Orthorhombic MoWCo8Pt2 from first principles

This crystal was built from MoCo4Pt (F-43m) by making a 2 + 2 superlattice of Mo and W (110) planes.

How was it computed?
We optimised the atoms and lattice with plane-wave r2SCAN, keeping the symmetry. For comparison we relaxed it with PBEsol and the machine-learned potential PET-OMat-S.

Computing times, on virtual CPUs of a shared AMD EPYC server
Method | k-points | One run
r2SCAN | 8×5×4 | 3.2 min on 8 CPUs
PBEsol | 8×5×4 | 2.9 min on 4 CPUs
r2SCAN+rVV10 | 8×5×4 | 3.9 min on 4 CPUs
PET-OMat-S | n/a | under 1 s on 1 CPU
PBEsol+DMFT (w2dynamics) | 8×6×4 | not given
One run is the wall time to compute the 24-atom cell from scratch, at fixed geometry with those k-points, plus any analysis of its bands, orbitals and charges, which differs between methods. DMFT's k-points and times are for primitive cells, which can have fewer atoms, and one run covers its bands and all the iterations of its loop.

r2SCAN tends to overstate a metal's moments. The spins were started parallel, and another order may lie lower.

Where are the atoms?
data_MoWCo8Pt2
_symmetry_space_group_name_H-M 'Pmn21'
_symmetry_Int_Tables_number 31
_cell_length_a 4.691
_cell_length_b 9.407
_cell_length_c 6.645
_cell_angle_alpha 90
_cell_angle_beta 90
_cell_angle_gamma 90
loop_
_atom_site_label
_atom_site_fract_x
_atom_site_fract_y
_atom_site_fract_z
Co1 0.2489 0.1245 0.8723
Co2 0.2512 0.3737 0.3758
Co3 0 0.0001 0.6232
Co4 0 0.5014 0.626
Co5 0 0.2505 0.6265
Co6 0 0.7516 0.6246
W1 0 0.8724 0.0016
Mo1 0 0.3758 0.0014
Pt1 0 0.124 0.2505
Pt2 0 0.6261 0.2502

What does the calculation predict?
Property | Method and value
Formation energy (eV/atom) | PBEsol gives −0.054, PET-OMat-S gives −0.034
Spin moment per atom (μB) | PBEsol gives 0.45
Volume per atom (Å³) | PBEsol gives 11.60, PET-OMat-S gives 12.12
Bulk modulus (GPa) | PET-OMat-S gives 170

The force field EAM disagrees on the bulk modulus, giving 218 GPa. The hybrid HISS in a DFT program has no result, as its electronic state failed the program's own checks. The hybrid HSE06 in a DFT program has no result, as its electronic state failed the program's own checks. Dynamical mean-field theory (PBEsol+DMFT in w2dynamics; U = 7.3 eV and J = 0.88 eV on Co d; U = 3.2 eV and J = 0.53 eV on Mo d) describes the paramagnet at 600 K. Such results depend on U and J. The paramagnet is a Fermi liquid. It has a mass enhancement of 1.8 and no large unscreened d moment.

What is known of its stability?
At 0 K, PET-OMat-S finds no imaginary vibration in a supercell of 48 atoms.